Monoclinic Mo3Ni2 from first principles

This crystal was derived from Fe3Ni2 (C2/m; itself made from Fe by substitution) by replacing Fe by Mo.

Our DFT code relaxed the cell in PBE, with our DFT code's soft PAW datasets, plane waves to 420 eV, Gaussian smearing of 0.1 eV. That geometry also served for LAK (VASP). A copy was also relaxed with the machine-learned potential PET-OMat-S.

Computing times, on virtual CPUs of a shared Intel Xeon (Granite Rapids) server
Method | k-points | One run
PBE (our DFT code) | 10×10×15 | 2 min on 2 CPUs
LAK (VASP) | 10×10×15 | not given
PET-OMat-S | n/a | under 1 s on 1 CPU
One run is the wall time to compute the 5-atom cell from scratch, at fixed geometry with those k-points, plus any analysis of its bands, orbitals and charges, which differs between methods.

The density of states is a broadened average over interpolated bands, and can be 20% or more from the value at the Fermi level itself. The properties listed below are for a state with no moment on Ni.

Property | PBE | PET-OMat-S | LAK
Formation energy (eV/atom) | −0.021 | 0.000 | n/a
Volume per atom (Å³) | 13.73 | 13.71 | n/a
Bulk modulus (GPa) | n/a | 231 | n/a
Density of states within 0.4 eV of E_F (states/eV per atom) | 0.66 | n/a | 0.60

It has no band gap in PBE, and the states at the Fermi level are mainly Mo d and Ni d. The force field EAM disagrees on the bulk modulus, giving 157 GPa.

At 0 K, PET-OMat-S finds no imaginary vibration in a supercell of 80 atoms.

data_Mo3Ni2
_symmetry_space_group_name_H-M 'C2/m'
_symmetry_Int_Tables_number 12
_cell_length_a 12.54
_cell_length_b 4.283
_cell_length_c 2.607
_cell_angle_alpha 90
_cell_angle_beta 101.27
_cell_angle_gamma 90
loop_
_atom_site_label
_atom_site_fract_x
_atom_site_fract_y
_atom_site_fract_z
Mo1 0 0 0
Mo2 0.3845 0 0.1725
Ni1 0.1988 0 0.4881